Relaxed structures: WMo7N8

In WMo7N8, every W atom was replaced by Cr, Nb or Ta. Each began in the structure of WMo7N8, and the atoms and the lattice relaxed within its symmetry.

WMo7N8 (P3m1), unstable to distortion according to a learned potential, relaxed in WC (SIESTA):
{"group": "P3m1", "cell": {"a": 5.712, "c": 5.654}, "sites": [["Mo", "1a", 0, 0, 0.4867], ["Mo", "3d", 0.0198, 0.5099, 0.992], ["Mo", "3d", 0.5102, 0.0205, 0.4922], ["N", "1b", "1/3", "2/3", 0.7211], ["N", "1c", "2/3", "1/3", 0.2221], ["N", "3d", 0.1656, 0.3311, 0.2465], ["N", "3d", 0.3311, 0.1656, 0.7483], ["W", "1a", 0, 0, 0.9871]]}

CrMo7N8 (P3m1), relaxed in WC (SIESTA):
{"group": "P3m1", "cell": {"a": 5.68, "c": 5.586}, "sites": [["Cr", "1a", 0, 0, 0.9789], ["Mo", "1a", 0, 0, 0.4843], ["Mo", "3d", 0.0217, 0.5108, 0.9927], ["Mo", "3d", 0.5095, 0.0189, 0.4936], ["N", "1b", "1/3", "2/3", 0.7225], ["N", "1c", "2/3", "1/3", 0.2224], ["N", "3d", 0.1637, 0.3274, 0.2421], ["N", "3d", 0.328, 0.164, 0.7535]]}

NbMo7N8 (P3m1), relaxed in WC (SIESTA):
{"group": "P3m1", "cell": {"a": 5.726, "c": 5.665}, "sites": [["Mo", "1a", 0, 0, 0.4886], ["Mo", "3d", 0.0165, 0.5082, 0.9917], ["Mo", "3d", 0.5094, 0.0188, 0.4918], ["N", "1b", "1/3", "2/3", 0.7236], ["N", "1c", "2/3", "1/3", 0.2244], ["N", "3d", 0.1672, 0.3345, 0.248], ["N", "3d", 0.3351, 0.1675, 0.7446], ["Nb", "1a", 0, 0, 0.9892]]}

TaMo7N8 (P3m1), relaxed in r2SCAN (GPAW):
{"group": "P3m1", "cell": {"a": 5.755, "c": 5.654}, "sites": [["Mo", "1a", 0, 0, 0.4883], ["Mo", "3d", 0.0252, 0.5126, 0.9914], ["Mo", "3d", 0.5137, 0.0273, 0.4921], ["N", "1b", "1/3", "2/3", 0.717], ["N", "1c", "2/3", "1/3", 0.2188], ["N", "3d", 0.1656, 0.3313, 0.2482], ["N", "3d", 0.3332, 0.1666, 0.7486], ["Ta", "1a", 0, 0, 0.989]]}

TaMo7N8 (P3m1), relaxed in WC (SIESTA):
{"group": "P3m1", "cell": {"a": 5.723, "c": 5.669}, "sites": [["Mo", "1a", 0, 0, 0.4886], ["Mo", "3d", 0.0156, 0.5078, 0.9917], ["Mo", "3d", 0.5089, 0.0178, 0.4919], ["N", "1b", "1/3", "2/3", 0.7236], ["N", "1c", "2/3", "1/3", 0.2251], ["N", "3d", 0.1661, 0.3323, 0.2465], ["N", "3d", 0.3332, 0.1666, 0.7457], ["Ta", "1a", 0, 0, 0.9892]]}
